Relaxed structures: MnAl2

The amount of Si in MnAl2 was varied, by putting it in place of one Al atom in cells of 24 and 6 atoms. In each cell the atoms and the lattice relaxed.

MnAl2 (Fddd), spin-polarized, relaxed in HISS (doubtful):
{"group": "Fddd", "origin": 2, "cell": {"a": 4.846, "b": 8.65, "c": 9.55}, "sites": [["Al", "16f", 0.125, 0.292, 0.125], ["Mn", "8b", 0.125, 0.125, 0.625]]}

MnAl2 (Fddd), spin-polarized, relaxed in HSE06 (doubtful):
{"group": "Fddd", "origin": 2, "cell": {"a": 4.855, "b": 8.518, "c": 9.392}, "sites": [["Al", "16f", 0.125, 0.293, 0.125], ["Mn", "8b", 0.125, 0.125, 0.625]]}

Si substituting for Al in MnAl2 (Fddd), 6.25% Si, spin-polarized, relaxed in r2SCAN (doubtful: the cells may differ in a second way, such as a distortion that only some of them made, so their differences needn't come from the stated change):
24
Lattice="4.4191 4.0196 -4.0563 -4.4191 4.0196 4.0563 4.989 4.0196 4.6784" pbc="T T T"
Al 3.385 3.618 -1.957
Al 0.024 1.117 0.021
Al 2.354 2.427 0.144
Al 2.345 5.163 0.161
Mn 2.335 7.809 0.202
Al 4.702 6.447 0.323
Mn 7.061 7.779 0.473
Mn -0.985 2.256 2.117
Al -1.031 4.902 2.104
Al 1.318 3.599 2.261
Mn 1.318 6.316 2.261
Si 1.318 8.874 2.261
Al 3.668 4.902 2.418
Al 3.671 7.638 2.423
Mn 6.023 6.28 2.572
Al 6.023 8.921 2.572
Mn 0.302 7.809 4.321
Al 0.292 5.163 4.362
Al 2.656 6.417 4.531
Al 2.613 9.156 4.501
Mn 4.984 7.779 4.672
Al 4.97 10.436 4.671
Mn -0.797 6.276 6.462
Al 1.603 7.642 6.629

Si substituting for Al in MnAl2 (Fddd), 6.25% Si, spin-polarized, relaxed in PBEsol:
24
Lattice="4.6377 3.9166 -4.248 -4.6377 3.9166 4.248 4.6633 3.9166 4.2758" pbc="T T T"
Al 3.489 3.316 -2.154
Mn 3.538 5.855 -2.101
Al 0.019 1.315 0.019
Al 2.323 2.595 -0.015
Mn -0.001 3.897 0.004
Al 2.322 5.288 0.002
Al 4.653 6.511 0.035
Mn 6.977 7.814 0.017
Mn 2.293 7.848 0.073
Al 1.169 3.32 2.134
Al -1.163 4.518 2.137
Al 3.501 4.518 2.132
Mn 5.819 5.871 2.148
Mn 1.169 5.954 2.134
Al 5.819 8.436 2.148
Si 1.169 8.468 2.134
Mn 3.438 9.771 2.122
Al 3.486 7.232 2.174
Mn 0.045 7.848 4.196
Al 2.319 9.148 4.25
Al 4.628 10.353 4.241
Al 0.016 5.288 4.267
Al 2.373 6.436 4.303
Al 1.182 7.231 6.396

Si substituting for Al in MnAl2 (Fddd), 6.25% Si, spin-polarized, relaxed in HISS (doubtful):
24
Lattice="4.583 4.254 -4.2572 -4.583 4.254 4.2572 5.2891 4.254 5.0354" pbc="T T T"
Al 3.489 3.864 -2.029
Al 0.009 1.084 0.028
Mn 0.011 3.95 -0.005
Al 2.475 2.534 0.191
Al 2.466 5.39 0.197
Mn 2.468 8.244 0.211
Al 4.929 6.788 0.393
Mn 7.394 8.204 0.588
Mn -1.01 2.415 2.226
Al -1.032 5.272 2.218
Al 1.411 3.868 2.42
Mn 1.411 6.739 2.42
Si 1.411 9.461 2.42
Al 3.853 5.272 2.623
Al 3.915 8.118 2.613
Mn 6.347 6.632 2.81
Al 6.347 9.535 2.81
Al 0.355 5.39 4.644
Mn 0.353 8.244 4.63
Al 2.812 9.592 4.813
Al 2.826 6.758 4.851
Al 5.284 11.012 5.026
Mn -0.752 6.669 6.872
Al 1.764 8.108 7.067

Si substituting for Al in MnAl2 (Fddd), 6.25% Si, spin-polarized, relaxed in HSE06 (doubtful):
24
Lattice="4.5628 4.2236 -4.2282 -4.5628 4.2236 4.2282 5.2328 4.2236 4.9655" pbc="T T T"
Al 3.481 3.829 -2.019
Al 0.016 1.107 0.028
Mn 0.006 3.936 -0.006
Al 2.444 2.522 0.183
Al 2.449 5.372 0.188
Mn 2.445 8.183 0.202
Al 4.903 6.746 0.37
Mn 7.341 8.159 0.559
Mn -1.008 2.394 2.205
Al -1.043 5.213 2.199
Al 1.392 3.836 2.391
Mn 1.392 6.674 2.391
Si 1.392 9.355 2.391
Al 3.827 5.213 2.582
Al 3.866 8.053 2.572
Mn 6.29 6.589 2.759
Al 6.29 9.436 2.759
Al 0.335 5.372 4.593
Mn 0.339 8.183 4.58
Al 2.799 6.717 4.789
Al 2.768 9.554 4.753
Al 5.218 10.941 4.957
Mn -0.771 6.617 6.804
Al 1.727 8.046 6.987

Si substituting for Al in MnAl2 (Fddd), 25% Si, spin-polarized, relaxed in r2SCAN (doubtful: the cells may differ in a second way, such as a distortion that only some of them made, so their differences needn't come from the stated change):
6
Lattice="2.3106 3.9937 0.1356 -2.3106 3.9937 -0.1356 -2.0592 0 4.1622" pbc="T T T"
Al 0 1.157 0
Mn 0 3.807 0
Al 0 6.413 0
Mn -1.03 2.231 2.081
Si -1.03 4.797 2.081
Al -1.03 7.554 2.081

Si substituting for Al in MnAl2 (Fddd), 25% Si, spin-polarized, relaxed in PBEsol:
6
Lattice="2.2773 3.8847 0.0127 -2.2773 3.8847 -0.0127 -2.254 0 4.2137" pbc="T T T"
Al 0 1.316 0
Mn 0 3.9 0
Al 0 6.435 0
Mn -1.127 1.95 2.107
Si -1.127 4.49 2.107
Al -1.127 7.161 2.107

Si substituting for Al in MnAl2 (Fddd), 25% Si, spin-polarized, relaxed in HISS (doubtful):
6
Lattice="2.4211 4.2771 0.1862 -2.4211 4.2771 -0.1862 -2.0791 0 4.3748" pbc="T T T"
Al 0 1.136 0
Mn 0 4.022 0
Al 0 6.825 0
Mn -1.04 2.433 2.187
Si -1.04 5.227 2.187
Al -1.04 8.158 2.187

Si substituting for Al in MnAl2 (Fddd), 25% Si, spin-polarized, relaxed in HSE06 (doubtful):
6
Lattice="2.4107 4.2335 0.1761 -2.4107 4.2335 -0.1761 -2.0866 0 4.3488" pbc="T T T"
Al 0 1.151 0
Mn 0 3.992 0
Al 0 6.76 0
Mn -1.043 2.407 2.174
Si -1.043 5.146 2.174
Al -1.043 8.061 2.174
